Relaxed structures: BaZnOS

In BaZnOS, one O atom in 9 was replaced by N or Cl. All runs used one cell of 36 atoms, in which the atoms and the lattice relaxed.

N substituting for O in BaZnOS (P3m1), 1 in 9, spin-polarized, relaxed in r2SCAN (VASP):
{"group": "R3m", "cell": {"a": 12.071, "c": 18.416}, "sites": [["Ba", "9b", 0.2203, 0.4407, 0.7806], ["Ba", "9b", 0.2218, 0.4436, 0.1096], ["Ba", "9b", 0.222, 0.111, 0.7758], ["N", "3a", 0, 0, 0.0591], ["O", "3a", 0, 0, 0.3924], ["O", "3a", 0, 0, 0.7238], ["O", "18c", 0.0012, 0.3338, 0.7251], ["S", "9b", 0.1104, 0.5552, 0.9123], ["S", "9b", 0.1107, 0.5554, 0.5764], ["S", "9b", 0.1109, 0.5555, 0.2435], ["Zn", "3a", 0, 0, 0.2892], ["Zn", "3a", 0, 0, 0.6206], ["Zn", "3a", 0, 0, 0.956], ["Zn", "18c", 0.0015, 0.3337, 0.622]]}

N substituting for O in BaZnOS (P3m1), 1 in 9, spin-polarized, relaxed in PBEsol (VASP):
{"group": "R3m", "cell": {"a": 11.956, "c": 18.217}, "sites": [["Ba", "9b", 0.2206, 0.4412, 0.7805], ["Ba", "9b", 0.222, 0.4439, 0.1104], ["Ba", "9b", 0.2222, 0.1111, 0.7768], ["N", "3a", 0, 0, 0.0594], ["O", "3a", 0, 0, 0.3926], ["O", "3a", 0, 0, 0.7251], ["O", "18c", 0.0007, 0.3336, 0.7257], ["S", "9b", 0.1105, 0.5552, 0.5758], ["S", "9b", 0.1105, 0.5552, 0.9111], ["S", "9b", 0.111, 0.5555, 0.2431], ["Zn", "3a", 0, 0, 0.2882], ["Zn", "3a", 0, 0, 0.6208], ["Zn", "3a", 0, 0, 0.9557], ["Zn", "18c", 0.0009, 0.3335, 0.6215]]}

Cl substituting for O in BaZnOS (P3m1), 1 in 9, relaxed in r2SCAN (VASP):
{"group": "R3m", "cell": {"a": 12.305, "c": 18.305}, "sites": [["Ba", "9b", 0.2113, 0.4226, 0.7915], ["Ba", "9b", 0.2213, 0.4427, 0.4371], ["Ba", "9b", 0.2214, 0.4427, 0.1075], ["Cl", "3a", 0, 0, 0.0527], ["O", "3a", 0, 0, 0.3948], ["O", "3a", 0, 0, 0.7246], ["O", "18c", 0.006, 0.3361, 0.7269], ["S", "9b", 0.1088, 0.5544, 0.9155], ["S", "9b", 0.1101, 0.2202, 0.9103], ["S", "9b", 0.1111, 0.2221, 0.5766], ["Zn", "3a", 0, 0, 0.2904], ["Zn", "3a", 0, 0, 0.62], ["Zn", "3a", 0, 0, 0.9231], ["Zn", "18c", 0.0001, 0.3392, 0.2893]]}

Cl substituting for O in BaZnOS (P3m1), 1 in 9, relaxed in PBEsol (VASP):
{"group": "R3m", "cell": {"a": 12.182, "c": 18.127}, "sites": [["Ba", "9b", 0.2116, 0.4233, 0.458], ["Ba", "9b", 0.2213, 0.4426, 0.1041], ["Ba", "9b", 0.2215, 0.4429, 0.7758], ["Cl", "3a", 0, 0, 0.7186], ["O", "3a", 0, 0, 0.0625], ["O", "3a", 0, 0, 0.3919], ["O", "18c", 0.0056, 0.3365, 0.3942], ["S", "9b", 0.1091, 0.5545, 0.5812], ["S", "9b", 0.1105, 0.2211, 0.5763], ["S", "9b", 0.1108, 0.5554, 0.9095], ["Zn", "3a", 0, 0, 0.286], ["Zn", "3a", 0, 0, 0.5889], ["Zn", "3a", 0, 0, 0.957], ["Zn", "18c", 0.0047, 0.3336, 0.2889]]}
